Relaxed structures: PdZnP4

A uniaxial stress strained PdZnP4 along [001]. Positive strain is tensile. Indices refer to the conventional cell of the ordered crystal (Pc). The atoms and the rest of the lattice relaxed, so that the only stress is the imposed one.

PdZnP4 (Pc), -1% uniaxial strain along [001], relaxed in PBEsol (VASP):
{"group": "Pc", "cell": {"a": 5.947, "b": 4.86, "c": 7.487, "beta": 112.95}, "sites": [["P", "2a", 0.246, 0.0262, 0.2138], ["P", "2a", 0.4122, 0.3382, 0.0872], ["P", "2a", 0.6013, 0.1052, 0.9345], ["P", "2a", 0.7282, 0.4507, 0.8068], ["Pd", "2a", 0.8855, 0.2447, 0.5854], ["Zn", "2a", 0.1268, 0.3697, 0.3723]]}

PdZnP4 (Pc), -2% uniaxial strain along [001], relaxed in PBEsol (VASP):
{"group": "Pc", "cell": {"a": 5.957, "b": 4.878, "c": 7.411, "beta": 112.95}, "sites": [["P", "2a", 0.2466, 0.026, 0.2133], ["P", "2a", 0.4118, 0.3389, 0.0868], ["P", "2a", 0.6016, 0.1058, 0.9348], ["P", "2a", 0.7282, 0.451, 0.8074], ["Pd", "2a", 0.8855, 0.2436, 0.5858], ["Zn", "2a", 0.1264, 0.3689, 0.372]]}

PdZnP4 (Pc), -3% uniaxial strain along [001], relaxed in PBEsol (VASP):
{"group": "Pc", "cell": {"a": 5.967, "b": 4.896, "c": 7.335, "beta": 112.96}, "sites": [["P", "2a", 0.2471, 0.0259, 0.2126], ["P", "2a", 0.4113, 0.3397, 0.0864], ["P", "2a", 0.6019, 0.1063, 0.9352], ["P", "2a", 0.7281, 0.4514, 0.808], ["Pd", "2a", 0.8856, 0.2425, 0.5862], ["Zn", "2a", 0.126, 0.3681, 0.3716]]}

PdZnP4 (Pc), -3% uniaxial strain along [001], other dimensions held, relaxed in PBEsol (VASP):
{"group": "Pc", "cell": {"a": 5.912, "b": 4.844, "c": 7.335, "beta": 112.35}, "sites": [["P", "2a", 0.2467, 0.0239, 0.2134], ["P", "2a", 0.4112, 0.34, 0.0872], ["P", "2a", 0.6017, 0.1051, 0.9347], ["P", "2a", 0.7278, 0.4524, 0.8076], ["Pd", "2a", 0.8859, 0.2424, 0.5864], ["Zn", "2a", 0.1267, 0.3707, 0.3707]]}
